Relaxed structures: Ga2NP

In Ga2NP, a fraction x of the Ga atoms was replaced by Al. Every composition used one cell of 8 atoms with 4 of these sites, and the atoms and the lattice relaxed.

Ga2NP (Pmn21), relaxed in LDA (CP2K):
{"group": "Pmn2_1", "cell": {"a": 3.465, "b": 6.117, "c": 5.676}, "sites": [["Ga", "2a", 0, 0.0561, 0.9711], ["Ga", "2a", 0, 0.3746, 0.5309], ["N", "2a", 0, 0.0655, 0.6165], ["P", "2a", 0, 0.4059, 0.1315]]}

AlGaNP (Pmn21), relaxed in LDA (CP2K):
{"group": "Pmn2_1", "cell": {"a": 3.452, "b": 6.103, "c": 5.64}, "sites": [["Al", "2a", 0, 0.3716, 0.5364], ["Ga", "2a", 0, 0.0541, 0.9687], ["N", "2a", 0, 0.0729, 0.6129], ["P", "2a", 0, 0.4022, 0.1321]]}
